Relaxed structures: Sb2SeTe2

Sheets with different numbers of (0001) layers were taken from layered Sb2SeTe2, stacked as in the bulk. Each sheet stands free in vacuum, and its atoms and in-plane lattice relaxed.

Sb2SeTe2 (R-3m), relaxed in LDA (Quantum ESPRESSO):
{"group": "R-3m", "cell": {"a": 4.163, "c": 28.864}, "sites": [["Sb", "6c", 0, 0, 0.1061], ["Se", "3b", 0, 0, 0.5], ["Te", "6c", 0, 0, 0.2873]]}

A sheet of Sb2SeTe2 (R-3m), 1 layer, relaxed in LDA (Quantum ESPRESSO):
5
Lattice="4.1277 0 0 -2.0639 3.5747 0 0 0 20.0328" pbc="T T F"
Te 0 2.383 6.524
Sb 0 0 8.253
Se 2.064 1.192 10.016
Sb 0 2.383 11.779
Te 0 0 13.509

A sheet of Sb2SeTe2 (R-3m), 2 layers, relaxed in LDA (Quantum ESPRESSO):
10
Lattice="4.1439 0 0 -2.072 3.5887 0 0 0 29.8027" pbc="T T F"
Te 0 2.392 6.584
Sb 0 0 8.302
Se 2.072 1.196 10.06
Sb 0 2.392 11.814
Te 0 0 13.561
Te 2.072 1.196 16.241
Sb 0 2.392 17.989
Se 0 0 19.743
Sb 2.072 1.196 21.5
Te 0 2.392 23.218
